Cubic Au4Al7Ga from first principles

Au4Al7Ga was derived from AuGa2 (Fm-3m) by replacing 87.5% of the Ga by Al in an ordered pattern.

Method
The DFT code relaxed the cell in PBE, with the DFT code's soft PAW datasets, plane waves to 420 eV, Gaussian smearing of 0.1 eV. A copy was also relaxed with the machine-learned potential SevenNet-l3i5.

Computing times, on virtual CPUs of a shared Intel Xeon (Granite Rapids) server
Method | k-points | One run
PBE | 5×5×5 | 37 s on 1 CPU
SevenNet-l3i5 | n/a | under 1 s on 1 CPU
One run is the wall time to compute the 12-atom cell from scratch, at fixed geometry with those k-points, plus any analysis of its bands, orbitals and charges, which differs between methods.

The density of states is a broadened average over interpolated bands, and can be 20% or more from the value at the Fermi level itself. PBE: This metal's phonons change too much with the k-mesh or smearing to give.

Structure
data_Au4Al7Ga
_symmetry_space_group_name_H-M 'P-43m'
_symmetry_Int_Tables_number 215
_cell_length_a 6.07
_cell_length_b 6.07
_cell_length_c 6.07
_cell_angle_alpha 90
_cell_angle_beta 90
_cell_angle_gamma 90
loop_
_atom_site_label
_atom_site_fract_x
_atom_site_fract_y
_atom_site_fract_z
Al1 0 0.5 0.5
Al2 0 0 0
Al3 0 0 0.5
Ga1 0.5 0.5 0.5
Au1 0.2473 0.2473 0.2473

Properties
Property | Method and value
Formation energy (eV/atom) | PBE gives −0.411, SevenNet-l3i5 gives −0.416
Volume per atom (Å³) | PBE gives 18.64, SevenNet-l3i5 gives 18.71
Bulk modulus (GPa) | PBE gives 102, SevenNet-l3i5 gives 96
Density of states within 0.4 eV of E_F (states/eV per atom) | PBE gives 0.32

It has no band gap in PBE, and the states at the Fermi level are mainly Al p.

Stability
At 0 K, PBE finds no imaginary vibration at the zone centre. Its PBE energy of mixing from AuGa2 and AuAl2 in the Fm-3m structure is +4 meV/atom.